Relaxed structures: HgGa2S4

In HgGa2S4, every Ga atom was replaced by Al or In. Each began in the structure of HgGa2S4, and the atoms and the lattice relaxed within its symmetry.

HgAl2S4 (I-4), relaxed in PBEsol (GPAW):
{"group": "I-4", "cell": {"a": 5.52, "c": 10.213}, "sites": [["Al", "2b", 0, 0, 0.5], ["Al", "2d", 0, 0.5, 0.75], ["Hg", "2a", 0, 0, 0], ["S", "8g", 0.2275, 0.7715, 0.6376]]}

HgAl2S4 (I-4), held on the lattice of HgGa2S4, relaxed in r2SCAN (VASP):
{"group": "I-4", "cell": {"a": 5.586, "c": 10.261}, "sites": [["Al", "2b", 0, 0, 0.5], ["Al", "2d", 0, 0.5, 0.75], ["Hg", "2a", 0, 0, 0], ["S", "8g", 0.2188, 0.7667, 0.6351]]}

HgAl2S4 (I-4), held on the lattice of HgGa2S4, relaxed in PBEsol (GPAW):
{"group": "I-4", "cell": {"a": 5.531, "c": 10.301}, "sites": [["Al", "2b", 0, 0, 0.5], ["Al", "2d", 0, 0.5, 0.75], ["Hg", "2a", 0, 0, 0], ["S", "8g", 0.226, 0.7701, 0.6367]]}
